Relaxed structures: Pd9CuZn2

In Pd9CuZn2, one Zn atom in 8 was replaced by Al or Ga. All runs used one cell of 48 atoms, in which the atoms and the lattice relaxed.

Pd9CuZn2 (P4/mmm), relaxed in r2SCAN:
{"group": "P4/mmm", "cell": {"a": 3.871, "c": 11.516}, "sites": [["Cu", "1c", 0.5, 0.5, 0], ["Pd", "1a", 0, 0, 0], ["Pd", "2e", 0, 0.5, 0.5], ["Pd", "2g", 0, 0, 0.3317], ["Pd", "4i", 0, 0.5, 0.165], ["Zn", "2h", 0.5, 0.5, 0.3331]]}

Pd9CuZn2 (P4/mmm), relaxed in PBEsol:
{"group": "P4/mmm", "cell": {"a": 3.842, "c": 11.438}, "sites": [["Cu", "1c", 0.5, 0.5, 0], ["Pd", "1a", 0, 0, 0], ["Pd", "2e", 0, 0.5, 0.5], ["Pd", "2g", 0, 0, 0.3317], ["Pd", "4i", 0, 0.5, 0.1648], ["Zn", "2h", 0.5, 0.5, 0.3331]]}

Pd9CuZn2 (P4/mmm), relaxed in HSE06:
{"group": "P4/mmm", "cell": {"a": 3.88, "c": 11.576}, "sites": [["Cu", "1c", 0.5, 0.5, 0], ["Pd", "1a", 0, 0, 0], ["Pd", "2e", 0, 0.5, 0.5], ["Pd", "2g", 0, 0, 0.3313], ["Pd", "4i", 0, 0.5, 0.1649], ["Zn", "2h", 0.5, 0.5, 0.3329]]}

Pd9CuZn2 (P4/mmm), relaxed in HISS:
{"group": "P4/mmm", "cell": {"a": 3.882, "c": 11.537}, "sites": [["Cu", "1c", 0.5, 0.5, 0], ["Pd", "1a", 0, 0, 0], ["Pd", "2e", 0, 0.5, 0.5], ["Pd", "2g", 0, 0, 0.3313], ["Pd", "4i", 0, 0.5, 0.1652], ["Zn", "2h", 0.5, 0.5, 0.3328]]}

Al substituting for Zn in Pd9CuZn2 (P4/mmm), 1 in 8, relaxed in r2SCAN:
{"group": "I4mm", "cell": {"a": 7.753, "c": 22.968}, "sites": [["Al", "2a", 0, 0, 0.4171], ["Cu", "2a", 0, 0, 0.2498], ["Cu", "2a", 0, 0, 0.7501], ["Cu", "4b", 0, 0.5, 0.25], ["Pd", "8c", 0.2491, 0.2491, 0.4158], ["Pd", "8c", 0.2499, 0.2499, 0.5841], ["Pd", "8c", 0.25, 0.25, 0.2501], ["Pd", "8d", 0, 0.2489, 0.3328], ["Pd", "8d", 0, 0.249, 0.4996], ["Pd", "8d", 0, 0.25, 0.1675], ["Pd", "8d", 0, 0.2501, 0.6675], ["Pd", "8d", 0, 0.2501, 0.8326], ["Pd", "8d", 0, 0.2502, 0], ["Zn", "2a", 0, 0, 0.0832], ["Zn", "2a", 0, 0, 0.5836], ["Zn", "2a", 0, 0, 0.9168], ["Zn", "4b", 0, 0.5, 0.0834], ["Zn", "4b", 0, 0.5, 0.4166]]}

Al substituting for Zn in Pd9CuZn2 (P4/mmm), 1 in 8, relaxed in PBEsol:
{"group": "I4mm", "cell": {"a": 7.683, "c": 22.89}, "sites": [["Al", "2a", 0, 0, 0.4169], ["Cu", "2a", 0, 0, 0.2498], ["Cu", "2a", 0, 0, 0.7501], ["Cu", "4b", 0, 0.5, 0.2499], ["Pd", "8c", 0.2493, 0.2493, 0.4158], ["Pd", "8c", 0.2499, 0.2499, 0.5841], ["Pd", "8c", 0.25, 0.25, 0.25], ["Pd", "8d", 0, 0.2492, 0.3326], ["Pd", "8d", 0, 0.2493, 0.4997], ["Pd", "8d", 0, 0.25, 0.1676], ["Pd", "8d", 0, 0.25, 0.6677], ["Pd", "8d", 0, 0.2501, 0.8324], ["Pd", "8d", 0, 0.2501, 0], ["Zn", "2a", 0, 0, 0.0834], ["Zn", "2a", 0, 0, 0.5836], ["Zn", "2a", 0, 0, 0.9166], ["Zn", "4b", 0, 0.5, 0.0836], ["Zn", "4b", 0, 0.5, 0.4165]]}

Al substituting for Zn in Pd9CuZn2 (P4/mmm), 1 in 8, relaxed in HSE06:
{"group": "I4mm", "cell": {"a": 7.833, "c": 22.712}, "sites": [["Al", "2a", 0, 0, 0.4171], ["Cu", "2a", 0, 0, 0.2499], ["Cu", "2a", 0, 0, 0.7502], ["Cu", "4b", 0, 0.5, 0.2501], ["Pd", "8c", 0.2493, 0.2493, 0.5841], ["Pd", "8c", 0.2497, 0.2497, 0.2502], ["Pd", "8c", 0.2498, 0.2498, 0.4157], ["Pd", "8d", 0, 0.2481, 0.3334], ["Pd", "8d", 0, 0.2481, 0.499], ["Pd", "8d", 0, 0.2501, 0.1673], ["Pd", "8d", 0, 0.2501, 0.6675], ["Pd", "8d", 0, 0.2503, 0.8327], ["Pd", "8d", 0, 0.2505, 0.0001], ["Zn", "2a", 0, 0, 0.083], ["Zn", "2a", 0, 0, 0.5835], ["Zn", "2a", 0, 0, 0.9169], ["Zn", "4b", 0, 0.5, 0.0832], ["Zn", "4b", 0, 0.5, 0.4167]]}

Al substituting for Zn in Pd9CuZn2 (P4/mmm), 1 in 8, relaxed in HISS:
{"group": "I4mm", "cell": {"a": 7.879, "c": 22.409}, "sites": [["Al", "2a", 0, 0, 0.4166], ["Cu", "2a", 0, 0, 0.2501], ["Cu", "2a", 0, 0, 0.7501], ["Cu", "4b", 0, 0.5, 0.2501], ["Pd", "8c", 0.2487, 0.2487, 0.584], ["Pd", "8c", 0.2487, 0.2487, 0.9157], ["Pd", "8c", 0.2494, 0.2494, 0.2502], ["Pd", "8d", 0, 0.2478, 0.4985], ["Pd", "8d", 0, 0.2479, 0.334], ["Pd", "8d", 0, 0.25, 0.1669], ["Pd", "8d", 0, 0.2501, 0.6673], ["Pd", "8d", 0, 0.2504, 0.8326], ["Pd", "8d", 0, 0.2507, 0.0005], ["Zn", "2a", 0, 0, 0.0833], ["Zn", "2a", 0, 0, 0.5835], ["Zn", "2a", 0, 0, 0.9169], ["Zn", "4b", 0, 0.5, 0.0833], ["Zn", "4b", 0, 0.5, 0.4166]]}

Ga substituting for Zn in Pd9CuZn2 (P4/mmm), 1 in 8, relaxed in r2SCAN:
{"group": "I4mm", "cell": {"a": 7.755, "c": 22.975}, "sites": [["Cu", "2a", 0, 0, 0.25], ["Cu", "2a", 0, 0, 0.7497], ["Cu", "4b", 0, 0.5, 0.2501], ["Ga", "2a", 0, 0, 0.9171], ["Pd", "8c", 0.2499, 0.2499, 0.0842], ["Pd", "8c", 0.2499, 0.2499, 0.9158], ["Pd", "8c", 0.25, 0.25, 0.25], ["Pd", "8d", 0, 0.2495, 0.8326], ["Pd", "8d", 0, 0.2496, 0.9998], ["Pd", "8d", 0, 0.2499, 0.3324], ["Pd", "8d", 0, 0.2499, 0.5001], ["Pd", "8d", 0, 0.2502, 0.1675], ["Pd", "8d", 0, 0.2502, 0.6675], ["Zn", "2a", 0, 0, 0.0838], ["Zn", "2a", 0, 0, 0.4167], ["Zn", "2a", 0, 0, 0.5834], ["Zn", "4b", 0, 0.5, 0.0832], ["Zn", "4b", 0, 0.5, 0.4166]]}

Ga substituting for Zn in Pd9CuZn2 (P4/mmm), 1 in 8, relaxed in PBEsol:
{"group": "I4mm", "cell": {"a": 7.684, "c": 22.896}, "sites": [["Cu", "2a", 0, 0, 0.2497], ["Cu", "2a", 0, 0, 0.75], ["Cu", "4b", 0, 0.5, 0.2501], ["Ga", "2a", 0, 0, 0.4168], ["Pd", "8c", 0.2499, 0.2499, 0.4158], ["Pd", "8c", 0.25, 0.25, 0.5842], ["Pd", "8c", 0.25, 0.25, 0.25], ["Pd", "8d", 0, 0.2497, 0.3324], ["Pd", "8d", 0, 0.2497, 0.4999], ["Pd", "8d", 0, 0.2499, 0.8323], ["Pd", "8d", 0, 0.2499, 0.0001], ["Pd", "8d", 0, 0.2501, 0.6676], ["Pd", "8d", 0, 0.2501, 0.1676], ["Zn", "2a", 0, 0, 0.0835], ["Zn", "2a", 0, 0, 0.5838], ["Zn", "2a", 0, 0, 0.9165], ["Zn", "4b", 0, 0.5, 0.0834], ["Zn", "4b", 0, 0.5, 0.4165]]}

Ga substituting for Zn in Pd9CuZn2 (P4/mmm), 1 in 8, relaxed in HSE06:
{"group": "I4mm", "cell": {"a": 7.802, "c": 22.919}, "sites": [["Cu", "2a", 0, 0, 0.2501], ["Cu", "2a", 0, 0, 0.7498], ["Cu", "4b", 0, 0.5, 0.2502], ["Ga", "2a", 0, 0, 0.9172], ["Pd", "8c", 0.2497, 0.2497, 0.0843], ["Pd", "8c", 0.2499, 0.2499, 0.7501], ["Pd", "8c", 0.25, 0.25, 0.4156], ["Pd", "8d", 0, 0.2489, 0.833], ["Pd", "8d", 0, 0.249, 0.9995], ["Pd", "8d", 0, 0.2499, 0.3325], ["Pd", "8d", 0, 0.2501, 0.5001], ["Pd", "8d", 0, 0.2502, 0.1675], ["Pd", "8d", 0, 0.2502, 0.6674], ["Zn", "2a", 0, 0, 0.0837], ["Zn", "2a", 0, 0, 0.4168], ["Zn", "2a", 0, 0, 0.5832], ["Zn", "4b", 0, 0.5, 0.083], ["Zn", "4b", 0, 0.5, 0.4166]]}

Ga substituting for Zn in Pd9CuZn2 (P4/mmm), 1 in 8, relaxed in HISS:
{"group": "I4mm", "cell": {"a": 7.857, "c": 22.552}, "sites": [["Cu", "2a", 0, 0, 0.2499], ["Cu", "2a", 0, 0, 0.7499], ["Cu", "4b", 0, 0.5, 0.2502], ["Ga", "2a", 0, 0, 0.4167], ["Pd", "8c", 0.2484, 0.2484, 0.9156], ["Pd", "8c", 0.249, 0.249, 0.5843], ["Pd", "8c", 0.2496, 0.2496, 0.2501], ["Pd", "8d", 0, 0.2485, 0.4989], ["Pd", "8d", 0, 0.2486, 0.3336], ["Pd", "8d", 0, 0.25, 0.8324], ["Pd", "8d", 0, 0.2502, 0.1671], ["Pd", "8d", 0, 0.2503, 0.0005], ["Pd", "8d", 0, 0.2503, 0.6674], ["Zn", "2a", 0, 0, 0.0835], ["Zn", "2a", 0, 0, 0.5838], ["Zn", "2a", 0, 0, 0.9167], ["Zn", "4b", 0, 0.5, 0.0831], ["Zn", "4b", 0, 0.5, 0.4165]]}
